Computed properties of TiWCo5RhAl4 (Pmmm)

This crystal was built from TiRu3Al2 (Cmmm; itself made from RuAl by substitution) by making a 1 + 1 superlattice of Ti and W (010) planes ({110} on the underlying cubic axes), then replacing 83.3% of the Ru by Co in an ordered pattern, then replacing Ru by Rh.

The geometry is from PBEsol (VASP, 500 eV cutoff) under symmetry constraints. Single-point runs followed with r2SCAN (VASP). Values from the machine-learned potential MACE-MPA-0 follow a separate relaxation.

Computing times, on virtual CPUs of a shared Intel Xeon server
Method | k-points | One run
PBEsol (VASP) | 11×8×3 | 3.3 min on 12 CPUs
r2SCAN (VASP) | 11×8×3 | 12 min on 12 CPUs
MACE-MPA-0 | n/a | under 1 s on 1 CPU
One run is the wall time to compute the 12-atom cell from scratch, at fixed geometry with those k-points, plus any analysis of its bands, orbitals and charges, which differs between methods.

A machine-learned potential finds that this structure, once disturbed, distorts and gains at least 11 meV per atom. The density of states is a broadened average over interpolated bands, and can be 20% or more from the value at the Fermi level itself. The spins were started parallel, and another order may lie lower.

data_TiWCo5RhAl4
_symmetry_space_group_name_H-M 'Pmmm'
_symmetry_Int_Tables_number 47
_cell_length_a 2.857
_cell_length_b 4.222
_cell_length_c 12.29
_cell_angle_alpha 90
_cell_angle_beta 90
_cell_angle_gamma 90
loop_
_atom_site_label
_atom_site_fract_x
_atom_site_fract_y
_atom_site_fract_z
Al1 0 0 0.1773
Al2 0 0.5 0.3366
W1 0 0.5 0
Ti1 0 0 0.5
Co1 0.5 0 0.3394
Co2 0.5 0.5 0.1686
Rh1 0.5 0 0
Co3 0.5 0.5 0.5

At 0 K, MACE-MPA-0 finds a vibration that is very soft or unstable.

Property | Method and value
Formation energy (eV/atom) | PBEsol gives −0.444, MACE-MPA-0 gives −0.429
Spin moment per atom (μB) | PBEsol gives 0.21, r2SCAN gives 0.31
Volume per atom (Å³) | PBEsol gives 12.35, MACE-MPA-0 gives 12.67
Bulk modulus (GPa) | MACE-MPA-0 gives 203
Density of states within 0.4 eV of E_F (states/eV per atom) | PBEsol gives 0.70, r2SCAN gives 0.37

It has no band gap in PBEsol.